Relaxed structures from a DFT study of La on Si's site in Si2ON2 (Cmc21)

They can include metastable forms and reference structures, such as a clean host or a free molecule. Learned potentials proposed many of the starting structures, and made any amorphous part.

A periodic cell (LaN32O16Si31, charge +1, atomic moments summing to 1.3 μB), relaxed in r2SCAN:
80
Lattice="8.8846 -5.5009 0 -8.8846 -5.5009 0 0 -5.5009 -9.712" pbc="T T T"
Si -2.97 -12.923 -9.69
O 4.552 -12.677 -9.697
Si -1.505 -10.261 -9.685
O -4.509 -12.415 -9.606
Si 6.998 -10.211 -9.512
O 0.065 -9.944 -9.432
N 1.742 -6.373 -9.051
O -0.424 -15.239 -9.041
N 2.467 -14.358 -9.017
N 2.022 -11.734 -9.025
N 2.571 -8.972 -9.019
N -1.929 -11.767 -8.944
N 6.809 -11.758 -8.867
N -2.422 -9.017 -8.942
N 5.985 -8.964 -8.921
Si -5.989 -9.124 -7.364
Si -1.53 -11.896 -7.273
Si 1.613 -11.866 -7.336
Si -2.831 -9.153 -7.274
Si 2.842 -9.077 -7.309
Si 1.516 -6.337 -7.348
Si 5.911 -9.094 -7.204
Si -1.609 -6.371 -7.24
O 0.048 -12.226 -7.106
O -4.418 -9.493 -7.148
O -0.034 -6.681 -7.015
O 4.366 -9.407 -6.849
N 2.563 -13.1 -6.605
N -6.927 -10.344 -6.622
N 1.9 -10.334 -6.602
N 2.49 -7.556 -6.592
N -2.458 -13.106 -6.499
N -1.893 -10.379 -6.5
N 6.857 -10.366 -6.508
N -2.482 -7.654 -6.493
Si 2.952 -7.434 -4.951
Si 1.639 -10.2 -4.905
Si -5.979 -7.476 -4.927
Si -1.542 -4.714 -4.878
Si 1.608 -4.717 -4.949
Si -1.497 -10.191 -4.835
Si -2.844 -7.476 -4.835
Si 6.097 -7.426 -4.824
O 0.039 -4.435 -4.676
O 0.076 -9.815 -4.554
O -4.417 -7.164 -4.595
O 4.516 -7.092 -4.628
N 1.949 -11.751 -4.207
N -6.355 -8.99 -4.186
N 2.648 -8.966 -4.212
N 2 -6.217 -4.182
N -2.433 -8.968 -4.051
N 6.532 -8.928 -4.095
N -1.922 -6.219 -4.091
N -1.86 -11.689 -4.044
Si 3.149 -9.106 -2.57
Si 1.645 -6.353 -2.53
Si -7.138 -6.294 -2.495
Si 2.859 -3.622 -2.51
Si -2.892 -9.115 -2.405
Si -1.537 -6.386 -2.434
Si 7.417 -6.287 -2.373
Si -2.616 -3.576 -2.427
O -4.458 -9.43 -2.208
O 4.69 -9.228 -2.191
O 0.065 -6.812 -2.232
O 0.139 -11.713 -2.139
N 2.336 -10.368 -1.865
N 2.55 -7.62 -1.778
N -6.428 -7.649 -1.749
N -1.811 -4.885 -1.663
N 1.94 -4.865 -1.738
N -1.989 -10.328 -1.56
N -2.429 -7.633 -1.625
N 6.721 -7.634 -1.617
La 0.49 -9.165 -1.167
Si 2.988 -7.423 -0.1
Si 2.853 -1.941 -0.089
Si 1.627 -4.714 -0.05
Si -2.76 -2.033 -0.01

A periodic cell (LaN32O16Si31, atomic moments summing to 0.7 μB), relaxed in r2SCAN:
80
Lattice="8.8846 -5.5009 0 -8.8846 -5.5009 0 0 -5.5009 -9.712" pbc="T T T"
Si -3.059 -12.865 -9.66
Si -1.555 -10.215 -9.653
Si -2.805 -7.468 -9.703
O -4.604 -12.363 -9.545
Si 6.94 -10.131 -9.465
O 0.027 -9.939 -9.413
N 1.71 -6.268 -9.051
N 2.632 -14.403 -8.998
N 2.004 -11.729 -9.011
N 2.519 -8.955 -9.007
N -2.006 -11.715 -8.911
N -2.477 -8.96 -8.909
N 5.878 -8.913 -8.9
O -0.562 -15.137 -8.807
N 6.779 -11.702 -8.841
Si -5.97 -9.101 -7.378
Si -1.549 -11.856 -7.253
Si 1.601 -11.881 -7.333
Si 2.799 -9.066 -7.3
Si 1.504 -6.304 -7.323
Si -2.851 -9.11 -7.225
Si 5.868 -9.045 -7.173
Si -1.639 -6.314 -7.215
O 0.022 -12.223 -7.115
O -4.412 -9.463 -6.979
O -0.057 -6.628 -7.019
O 4.324 -9.367 -6.817
N 2.555 -13.096 -6.58
N -6.918 -10.334 -6.598
N 1.876 -10.334 -6.598
N 2.45 -7.542 -6.58
N -2.483 -13.059 -6.471
N -1.875 -10.331 -6.475
N 6.8 -10.328 -6.464
N -2.494 -7.603 -6.456
Si 1.625 -10.207 -4.9
Si -6.005 -7.495 -4.917
Si 2.929 -7.435 -4.932
Si 1.6 -4.728 -4.927
Si -1.497 -10.143 -4.803
Si -2.871 -7.433 -4.797
Si 6.081 -7.374 -4.791
Si -1.566 -4.678 -4.846
O 0.025 -4.435 -4.677
O -4.45 -7.153 -4.554
O 4.491 -7.055 -4.62
O 0.076 -9.788 -4.541
N 1.886 -11.785 -4.234
N -6.367 -9.008 -4.157
N 2.662 -8.982 -4.224
N 6.549 -8.868 -4.064
N 1.949 -6.243 -4.149
N -1.878 -11.635 -4.001
N -2.436 -8.922 -4.017
N -1.965 -6.17 -4.048
Si 3.136 -9.122 -2.569
Si 1.58 -6.408 -2.484
Si -7.133 -6.314 -2.527
Si 2.839 -3.659 -2.482
Si -2.901 -9.071 -2.367
Si -1.577 -6.362 -2.387
Si -2.617 -3.513 -2.397
Si 7.427 -6.226 -2.327
O -4.467 -9.445 -2.192
O 4.688 -9.092 -2.202
O 0 -6.825 -2.177
O 0.152 -11.696 -2.099
N 2.447 -10.46 -1.922
N -6.479 -7.685 -1.729
N 2.474 -7.678 -1.735
N 1.915 -4.899 -1.717
N -2.551 -7.558 -1.599
N 6.74 -7.583 -1.575
N -1.849 -4.842 -1.631
N -1.961 -10.258 -1.51
La 0.743 -9.382 -0.774
O 4.531 -7.028 -0.056
Si 2.779 -1.927 -0.076
Si 2.985 -7.463 -0.047
Si 1.597 -4.73 -0.028

A periodic cell (LaN32O16Si31, charge -2, atomic moments summing to 0.5 μB), relaxed in r2SCAN:
80
Lattice="8.8846 -5.5009 0 -8.8846 -5.5009 0 0 -5.5009 -9.712" pbc="T T T"
Si -1.596 -10.21 -9.702
O -4.574 -12.496 -9.598
Si 7.152 -10.129 -9.555
O -0.006 -9.939 -9.46
N -2.016 -11.716 -8.964
N 1.986 -11.733 -9.015
N 6.804 -11.72 -8.951
N -2.527 -8.956 -8.975
N 2.525 -8.996 -9.024
N 1.742 -6.305 -9.017
N 6.082 -8.919 -8.923
N -6.035 -8.841 -8.938
O 8.361 -10.166 -8.275
Si 1.552 -6.325 -7.369
Si -1.417 -6.102 -7.372
Si 1.6 -11.882 -7.337
Si -1.565 -11.843 -7.305
Si -5.872 -9.088 -7.317
Si 2.815 -9.077 -7.332
Si -2.782 -9.016 -7.26
O 0.012 -12.231 -7.159
Si 5.91 -9.06 -7.222
O -4.325 -9.402 -6.881
O 4.352 -9.383 -6.924
O 0.033 -6.673 -6.845
N 2.534 -13.093 -6.565
N -6.84 -10.339 -6.593
N -1.837 -10.305 -6.553
N 1.889 -10.342 -6.601
N 2.504 -7.562 -6.591
N -2.398 -7.508 -6.562
N -2.502 -13.044 -6.518
N 6.72 -10.335 -6.425
Si 1.614 -10.203 -4.907
Si -1.509 -10.139 -4.867
Si -6.007 -7.481 -4.911
Si -2.842 -7.41 -4.922
Si 2.92 -7.442 -4.942
Si -1.588 -4.696 -4.862
Si 1.594 -4.736 -4.946
Si 6.074 -7.388 -4.841
O 0.014 -4.44 -4.708
O 0.062 -9.796 -4.59
O -4.437 -7.146 -4.634
O 4.487 -7.076 -4.625
N 1.879 -11.776 -4.236
N -6.41 -8.989 -4.16
N 2.625 -8.975 -4.219
N -1.87 -11.654 -4.1
N -2.465 -8.918 -4.116
N 6.516 -8.881 -4.097
N -1.98 -6.18 -4.072
N 1.96 -6.241 -4.144
Si -2.927 -9.096 -2.455
Si 3.037 -9.12 -2.547
Si 1.551 -6.423 -2.482
Si -7.201 -6.326 -2.529
Si 2.796 -3.638 -2.484
Si -1.608 -6.382 -2.423
Si 7.364 -6.236 -2.403
Si -2.685 -3.536 -2.44
O -4.509 -9.391 -2.268
O 4.615 -9.123 -2.242
O -0.029 -6.769 -2.216
O 0.087 -11.747 -2.143
N 2.374 -10.473 -1.919
N -6.529 -7.68 -1.727
N 2.402 -7.702 -1.7
N -2.557 -7.594 -1.665
N 6.7 -7.617 -1.653
N -1.913 -4.862 -1.67
N 1.905 -4.908 -1.724
N -2.126 -10.347 -1.636
La 0.947 -9.701 -0.263
O 4.526 -6.941 -0.189
Si 3.003 -7.422 -0.064
Si -2.825 -1.945 -0.063
Si -3.02 -7.419 -0.005
Si 1.579 -4.726 -0.036
Si 2.73 -1.907 -0.048

A periodic cell (LaN32O16Si31, charge -3), relaxed in r2SCAN:
80
Lattice="8.8846 -5.5009 0 -8.8846 -5.5009 0 0 -5.5009 -9.712" pbc="T T T"
Si 1.617 -10.163 -9.709
O -4.526 -12.4 -9.647
O 0.007 -9.963 -9.462
La 0.886 -15.048 -9.366
N 5.868 -9.083 -9.189
N -1.936 -11.836 -9.033
N 2.1 -11.657 -8.983
N -2.5 -9.019 -9.007
N 2.552 -8.919 -8.994
N -1.797 -6.235 -9
N -5.798 -8.747 -8.888
N 1.811 -6.249 -8.939
O -0.905 -14.76 -8
Si 6.29 -9.167 -7.468
Si -1.457 -11.956 -7.37
Si 1.729 -11.803 -7.308
Si -2.755 -9.176 -7.307
Si -5.763 -9.035 -7.265
Si 3.017 -9.037 -7.318
Si -1.527 -6.347 -7.316
Si 1.617 -6.329 -7.304
O 0.149 -12.159 -7.167
O 4.563 -9.269 -7.016
O 0.042 -6.557 -6.9
O -4.275 -9.509 -6.808
N -2.376 -13.15 -6.587
N -1.799 -10.423 -6.624
N -6.847 -10.264 -6.599
N 2.055 -10.287 -6.557
N -2.373 -7.682 -6.578
N 2.625 -13.039 -6.522
N 2.54 -7.553 -6.533
N -2.238 -5.061 -6.444
Si 6.067 -7.527 -4.955
Si -1.504 -10.273 -4.932
Si 1.653 -10.141 -4.884
Si -2.818 -7.519 -4.925
Si -5.991 -7.408 -4.852
Si 2.932 -7.403 -4.883
Si -1.633 -4.801 -4.907
Si 1.557 -4.662 -4.941
O -0.041 -4.442 -4.753
O 0.054 -9.864 -4.678
O 4.516 -7.1 -4.661
O -4.389 -7.195 -4.618
N -1.863 -11.8 -4.22
N -2.484 -9.051 -4.197
N 1.993 -11.657 -4.143
N 6.394 -9.025 -4.135
N -6.52 -8.884 -4.134
N 2.552 -8.887 -4.123
N -1.895 -6.311 -4.113
N 2 -6.148 -4.123
Si -2.982 -9.182 -2.549
Si -1.555 -6.465 -2.453
Si 7.269 -6.392 -2.52
Si -7.335 -6.217 -2.451
Si -2.828 -3.672 -2.463
Si 2.733 -3.515 -2.465
O -4.578 -9.303 -2.362
Si 2.881 -9.088 -2.424
Si 1.612 -6.335 -2.443
O -0.029 -12.056 -2.286
O 4.474 -9.403 -2.21
O 0.042 -6.75 -2.204
N -2.34 -10.546 -1.816
N 1.886 -10.24 -1.803
N -2.528 -7.685 -1.762
N 6.562 -7.733 -1.711
N -6.511 -7.538 -1.696
N 2.562 -7.541 -1.659
N -1.934 -4.948 -1.71
N 1.887 -4.802 -1.696
Si 7.164 -4.594 -0.176
Si -3.025 -7.514 -0.097
Si -2.709 -1.945 -0.058
Si 3.152 -7.326 -0.021
O 4.678 -6.813 -0.028
Si -1.574 -4.795 -0.035
Si 2.776 -1.834 -0.026

A periodic cell (LaN32O16Si31, charge -3), relaxed in r2SCAN:
80
Lattice="8.8846 -5.5009 0 -8.8846 -5.5009 0 0 -5.5009 -9.712" pbc="T T T"
Si -3.092 -12.876 -9.659
Si -2.789 -7.46 -9.69
O -4.629 -12.403 -9.556
Si -1.569 -10.228 -9.643
O 0.028 -9.987 -9.459
Si 6.942 -10.106 -9.445
N 2.018 -11.767 -8.994
N 2.542 -9.008 -9
N -6.105 -8.914 -8.951
N 1.654 -6.334 -9.035
N -2.033 -11.724 -8.901
N -2.457 -8.952 -8.887
N 5.848 -8.918 -8.884
N 6.771 -11.686 -8.817
O -0.613 -15.074 -8.726
Si 1.493 -6.32 -7.381
Si 1.608 -11.912 -7.305
Si -5.895 -9.132 -7.326
Si 2.742 -9.109 -7.281
O 0.024 -12.318 -7.153
Si -1.54 -11.867 -7.234
Si -2.777 -9.139 -7.179
Si 5.822 -9.035 -7.152
Si -1.644 -6.293 -7.184
O -4.342 -9.497 -6.923
O -0.073 -6.477 -6.94
O 4.287 -9.381 -6.801
N -6.874 -10.357 -6.584
N 1.821 -10.375 -6.606
N -6.289 -7.621 -6.565
N 2.419 -7.565 -6.594
N -2.512 -13.054 -6.456
N -1.8 -10.353 -6.478
N 6.745 -10.317 -6.436
N -2.479 -7.602 -6.449
O 0.073 -8.789 -5.253
Si 1.217 -10.078 -4.928
Si -5.992 -7.489 -4.893
Si 2.849 -7.489 -4.935
Si 1.604 -4.751 -4.926
Si -1.071 -10.005 -4.832
Si -2.809 -7.483 -4.773
Si 6.058 -7.325 -4.764
Si -1.579 -4.663 -4.833
O 0.022 -4.429 -4.695
O 4.433 -7.133 -4.639
O -4.404 -7.255 -4.537
N 1.895 -11.799 -4.263
N 2.534 -9.009 -4.212
N -6.359 -9.036 -4.146
N 6.551 -8.851 -4.052
N 1.935 -6.256 -4.126
N -1.936 -11.607 -3.978
N -2.295 -8.927 -3.99
N -1.985 -6.149 -4.032
Si 3.081 -9.164 -2.607
Si -7.104 -6.369 -2.59
Si 1.564 -6.449 -2.464
Si 2.875 -3.687 -2.471
Si -2.837 -9.1 -2.389
Si -1.608 -6.359 -2.374
Si 7.441 -6.225 -2.361
Si -2.648 -3.489 -2.393
O 4.648 -9.024 -2.254
O -4.416 -9.481 -2.234
O -0.029 -6.752 -2.16
O 0.176 -11.757 -2.112
N -6.329 -5.065 -1.938
N -6.477 -7.732 -1.725
N 2.411 -7.75 -1.698
N 1.97 -4.95 -1.699
N -2.564 -7.57 -1.593
N 6.761 -7.586 -1.553
N -1.921 -4.842 -1.614
N -1.923 -10.268 -1.477
La 0.955 -9.744 -0.498
O 4.542 -7.021 -0.098
Si 2.993 -7.483 -0.045
Si 1.624 -4.762 -0.011
Si 2.699 -1.916 -0.036

A periodic cell (LaN32O16Si31, atomic moments summing to 0.7 μB), relaxed in r2SCAN:
80
Lattice="8.8846 -5.5009 0 -8.8846 -5.5009 0 0 -5.5009 -9.712" pbc="T T T"
Si -3.007 -12.901 -9.688
Si -1.518 -10.244 -9.682
O -4.547 -12.395 -9.586
Si 6.975 -10.189 -9.491
O 0.057 -9.939 -9.436
N 1.747 -6.286 -9.082
N 2.567 -14.413 -9.033
N 2.027 -11.728 -9.043
N 2.548 -8.956 -9.038
O -0.501 -15.243 -8.865
N -1.955 -11.75 -8.942
N 6.782 -11.749 -8.863
N -2.448 -9.003 -8.938
N 5.945 -8.944 -8.923
Si 1.628 -11.884 -7.364
Si -5.979 -9.109 -7.423
Si 1.522 -6.307 -7.365
Si -1.523 -11.886 -7.278
Si -2.842 -9.144 -7.258
Si 2.826 -9.071 -7.332
Si 5.9 -9.078 -7.201
Si -1.616 -6.355 -7.244
O 0.051 -12.232 -7.129
O -4.412 -9.479 -7.059
O -0.034 -6.662 -7.051
O 4.352 -9.384 -6.855
N 2.584 -13.099 -6.613
N -6.911 -10.336 -6.624
N 1.896 -10.336 -6.629
N 2.483 -7.544 -6.617
N -2.453 -13.094 -6.497
N -1.876 -10.368 -6.5
N 6.828 -10.362 -6.492
N -2.468 -7.644 -6.482
Si 2.95 -7.439 -4.968
Si 1.618 -4.732 -4.957
Si 1.648 -10.215 -4.93
Si -5.978 -7.498 -4.95
Si -1.542 -4.708 -4.872
Si -1.483 -10.176 -4.831
Si -2.844 -7.467 -4.825
Si 6.101 -7.407 -4.82
O 0.044 -4.443 -4.689
O 0.091 -9.815 -4.572
O -4.42 -7.17 -4.583
O 4.515 -7.074 -4.648
N 1.918 -11.789 -4.26
N 2.677 -8.982 -4.256
N -6.347 -9.008 -4.189
N 1.981 -6.242 -4.181
N 6.552 -8.906 -4.092
N -1.928 -6.207 -4.077
N -1.86 -11.67 -4.032
N -2.419 -8.956 -4.042
Si 3.149 -9.127 -2.598
Si -7.131 -6.316 -2.552
Si 1.624 -6.402 -2.518
Si 2.862 -3.652 -2.514
Si -2.88 -9.105 -2.393
Si -1.537 -6.394 -2.417
Si 7.43 -6.267 -2.357
Si -2.609 -3.559 -2.424
O -4.448 -9.457 -2.218
O 4.699 -9.199 -2.215
O 0.047 -6.854 -2.208
O 0.153 -11.742 -2.132
N 2.392 -10.431 -1.954
N -6.439 -7.673 -1.766
N 2.531 -7.665 -1.774
N 1.931 -4.891 -1.751
N -1.808 -4.875 -1.662
N -2.493 -7.6 -1.625
N 6.726 -7.619 -1.609
N -1.958 -10.303 -1.538
La 0.691 -9.322 -0.873
Si 2.985 -7.485 -0.069
Si 1.626 -4.728 -0.058
Si 2.82 -1.925 -0.107
O 4.54 -7.097 -0.036
Si -2.794 -2.015 -0.013

A periodic cell (LaN64O32Si63, charge -1), relaxed in r2SCAN:
160
Lattice="-8.8846 0 9.712 8.8846 0 9.712 -8.8846 11.0019 0" pbc="T T T"
N -6.346 7.529 0.737
O -0.721 1.385 0.976
Si -1.585 4.65 2.432
Si -6.027 7.444 2.418
Si -7.342 10.191 2.357
Si -3.043 1.93 2.492
O -4.454 7.113 2.713
O -8.935 9.927 2.709
N 1.969 0.703 3.134
N -2.112 0.664 3.222
N -2.528 3.429 3.191
N -6.953 6.196 3.181
N -6.426 8.939 3.181
Si -1.605 0.826 4.844
Si 1.564 0.819 4.801
Si -5.997 3.591 4.807
Si -6.035 9.075 4.841
Si -2.862 3.597 4.87
Si -7.316 6.316 4.857
Si -1.566 6.343 4.86
Si -11.769 9.078 4.88
Si -2.879 9.097 4.896
O -0.018 1.12 5.027
O -4.434 3.952 5.095
O -8.886 6.64 5.127
O -4.458 9.397 5.123
N -6.302 2.059 5.501
N -2.443 2.107 5.626
N 2.469 2.05 5.611
N -6.95 4.794 5.61
N -1.939 4.839 5.62
N -6.389 7.556 5.605
N -2.493 7.577 5.63
N -10.865 10.333 5.638
N -6.957 10.319 5.596
Si -5.897 1.893 7.167
Si -2.772 1.95 7.296
Si 2.831 1.9 7.281
Si -7.306 4.618 7.288
Si -1.548 4.697 7.287
Si 1.585 4.674 7.276
Si -11.748 7.418 7.311
Si -6.035 7.403 7.277
Si -2.878 7.422 7.298
Si -10.476 10.169 7.303
Si -7.341 10.163 7.262
Si -1.575 10.198 7.365
O 4.409 1.58 7.519
O -4.339 1.699 7.499
O 0.016 4.395 7.518
O -4.456 7.107 7.533
O -8.906 9.823 7.513
O -8.89 4.263 7.571
N -6.758 0.601 7.688
N 1.909 0.662 8.043
N 2.448 3.4 8.037
N -6.961 6.146 8.029
N 1.969 6.162 8.035
N -6.441 8.907 8.021
N -1.92 0.677 8.07
N -6.375 3.364 8.055
N -2.368 3.421 8.071
N -10.817 6.175 8.067
N -1.959 6.182 8.06
N -11.392 8.928 8.067
N -2.501 8.924 8.072
La -7.829 1.39 9.51
Si 1.549 0.823 9.718
Si -2.779 3.622 9.722
Si 2.778 3.604 9.711
Si 5.82 3.621 9.737
Si -5.805 3.651 9.718
Si -10.492 6.303 9.748
Si -7.335 6.282 9.706
Si -1.553 6.34 9.729
Si 1.563 6.347 9.699
Si -6.091 9.049 9.693
Si -2.947 9.014 9.733
Si -14.968 9.104 9.705
Si -11.798 9.082 9.735
Si -1.598 0.834 9.75
O -4.29 4.217 9.78
Si 6.881 0.855 9.895
O 4.297 4.156 9.892
O 0.001 6.759 9.909
O -4.519 9.332 9.916
O -13.365 9.395 9.94
O -0.021 1.163 9.997
O -8.909 6.567 9.99
N -6.434 7.54 10.447
N -15.933 10.248 10.434
N -2.531 2.091 10.508
N 2.496 2.068 10.467
N 5.795 2.061 10.472
N -5.933 2.216 10.541
N -10.9 4.782 10.486
N -6.902 4.791 10.453
N -1.822 4.817 10.501
N 1.792 4.804 10.451
N -2.53 7.529 10.492
N -11.393 7.57 10.495
N -10.869 10.329 10.501
N -6.983 10.306 10.456
N -2.15 10.279 10.528
Si -7.292 4.637 12.132
Si 1.532 4.701 12.141
Si -6.031 7.394 12.11
Si -7.342 10.151 12.134
Si -5.885 1.937 12.169
Si -2.842 1.92 12.204
Si 2.788 1.928 12.162
Si -1.559 4.68 12.189
Si -11.768 7.428 12.17
Si -2.886 7.409 12.171
Si -10.458 10.165 12.165
Si -1.63 10.193 12.165
O -8.885 4.328 12.337
O -4.461 7.059 12.373
O -8.9 9.758 12.367
O -0.008 4.354 12.508
O -4.362 1.553 12.632
O 4.31 1.596 12.616
N -6.365 8.914 12.839
N -1.864 0.688 12.929
N 1.833 0.683 12.867
N -6.363 3.436 12.932
N -2.494 3.444 12.934
N 2.482 3.473 12.857
N -10.825 6.177 12.902
N -6.962 6.165 12.876
N -1.958 6.18 12.935
N -11.394 8.941 12.933
N -2.51 8.909 12.928
Si -6.021 9.028 14.517
Si -1.541 0.83 14.618
Si 1.574 0.797 14.574
Si -6.016 3.562 14.591
Si -2.87 3.575 14.61
Si -7.307 6.307 14.554
Si -1.576 6.328 14.605
O -8.876 6.658 14.813
O -4.463 9.39 14.817
O 0.02 1.178 14.903
O -4.442 3.879 14.873
N -7.047 10.202 15.189
N -6.944 4.807 15.321
N -6.348 7.52 15.293
N -2.476 2.071 15.372
N -1.946 4.817 15.367
N -2.491 7.574 15.356
N -10.839 10.337 15.39
Si -7.276 10.127 16.905
Si -2.903 1.928 17.032
Si -1.584 4.652 17.042
Si -5.996 7.399 16.982
O -4.427 7.062 17.241
O -8.871 9.958 17.298
N -6.404 8.884 17.716
N -2.56 3.439 17.799
N -1.987 0.708 17.867

A periodic cell (LaN64O32Si63, charge +1, atomic moments summing to 1.3 μB), relaxed in r2SCAN:
160
Lattice="-8.8846 0 9.712 8.8846 0 9.712 -8.8846 11.0019 0" pbc="T T T"
O -0.422 1.221 0.67
N -6.359 7.57 0.714
Si -1.569 4.663 2.424
Si -6.012 7.458 2.404
Si -7.347 10.183 2.385
Si -2.982 1.929 2.492
O -4.442 7.116 2.661
O -8.917 9.857 2.676
N 1.96 0.681 3.128
N -6.953 6.217 3.142
N -2.016 0.673 3.183
N -2.504 3.437 3.182
N -6.396 8.952 3.171
Si -1.561 0.823 4.829
Si 1.589 0.819 4.805
Si -5.965 3.605 4.792
Si -1.549 6.347 4.837
Si -7.299 6.36 4.815
Si -5.995 9.095 4.828
Si -2.832 3.599 4.86
Si -11.752 9.075 4.87
O 0.017 1.129 5.035
O -4.406 3.934 5.1
O -8.87 6.648 5.109
O -4.423 9.424 5.098
N -6.299 2.08 5.526
N -2.416 2.099 5.601
N 2.502 2.063 5.574
N -6.907 4.839 5.555
N -1.912 4.845 5.599
N -6.359 7.579 5.582
N -2.475 7.58 5.605
N -10.825 10.326 5.608
N -6.922 10.329 5.584
Si -5.813 1.911 7.17
Si -7.23 4.72 7.214
Si 1.603 4.69 7.244
Si -5.989 7.447 7.25
Si -7.305 10.175 7.25
Si -2.709 1.945 7.275
Si 2.84 1.925 7.254
Si -1.524 4.705 7.264
Si -11.733 7.425 7.289
Si -2.843 7.424 7.274
Si -10.427 10.163 7.27
Si -1.55 10.191 7.335
O 4.42 1.625 7.523
O -4.279 1.672 7.516
O -8.828 4.308 7.516
O 0.039 4.397 7.494
O -4.421 7.118 7.519
O -8.863 9.803 7.49
N -6.726 0.696 7.851
N -1.846 0.677 8.037
N 1.935 0.68 8.018
N -6.324 3.438 7.97
N -2.367 3.437 8.04
N 2.475 3.426 8.008
N -10.802 6.174 8.042
N -6.925 6.199 8.005
N -1.934 6.186 8.04
N 1.976 6.189 8.007
N -11.358 8.933 8.04
N -6.39 8.934 8.008
N -2.449 8.92 8.058
La -8.477 1.999 8.596
Si -1.52 0.822 9.717
Si 1.602 0.834 9.7
Si -5.885 3.643 9.657
Si -2.757 3.579 9.697
Si 2.834 3.607 9.679
Si 5.915 3.601 9.73
Si -10.467 6.314 9.724
Si -7.317 6.33 9.678
Si -1.548 6.33 9.711
Si 1.57 6.344 9.671
Si -2.916 9.003 9.718
Si -14.859 9.077 9.653
Si -11.733 9.089 9.708
Si -6.05 9.067 9.682
O 4.38 4.09 9.845
Si 6.991 0.789 9.89
O -4.332 3.964 9.872
O -8.887 6.603 9.948
O 0.012 6.727 9.914
O -4.48 9.341 9.903
O -13.304 9.436 9.934
O 0.041 1.172 9.988
N 2.551 2.077 10.445
N -6.441 2.202 10.43
N -6.914 4.805 10.412
N 1.873 4.823 10.432
N -6.408 7.559 10.44
N -15.935 10.147 10.414
N -6.94 10.319 10.449
N -2.45 2.067 10.461
N 6.003 2.056 10.488
N -10.836 4.786 10.462
N -1.859 4.812 10.474
N -2.518 7.519 10.476
N -11.377 7.571 10.466
N -10.804 10.322 10.473
N -2.114 10.253 10.532
Si -6.014 1.918 12.087
Si -2.849 1.91 12.127
Si 2.835 1.94 12.14
Si -7.297 4.666 12.108
Si 1.556 4.704 12.115
Si -11.751 7.43 12.143
Si -6.015 7.423 12.11
Si -10.441 10.169 12.149
Si -7.319 10.175 12.123
Si -1.556 4.665 12.157
Si -2.877 7.4 12.154
Si -1.611 10.159 12.163
O -4.435 1.57 12.279
O -8.872 4.337 12.328
O 0.007 4.346 12.446
O -4.453 7.069 12.366
O -8.879 9.809 12.383
O 4.362 1.591 12.57
N 2.516 3.48 12.845
N -1.914 0.683 12.918
N 1.868 0.707 12.863
N -6.366 3.43 12.86
N -2.495 3.418 12.897
N -10.815 6.184 12.879
N -6.948 6.179 12.85
N -1.947 6.167 12.91
N -11.375 8.939 12.903
N -6.359 8.942 12.853
N -2.504 8.899 12.92
Si -6.003 3.57 14.538
Si -7.295 6.326 14.53
Si -6.001 9.066 14.531
Si -1.539 0.83 14.593
Si 1.594 0.825 14.557
Si -2.857 3.57 14.57
Si -1.56 6.332 14.572
Si -11.735 9.094 14.58
O -4.429 3.883 14.809
O -8.861 6.673 14.789
O -4.439 9.406 14.823
O 0.029 1.201 14.916
N -6.921 4.818 15.281
N -1.925 4.81 15.332
N -6.343 7.546 15.275
N -2.48 7.566 15.335
N -6.972 10.281 15.257
N -2.475 2.068 15.351
N -10.796 10.328 15.363
Si -5.978 7.412 16.95
Si -2.902 1.921 17.008
Si -1.564 4.682 16.996
Si -7.216 10.206 16.973
O -4.413 7.078 17.235
O -8.829 10.104 17.312
N -6.345 8.918 17.693
N -1.986 0.7 17.838
N -2.417 3.398 17.795
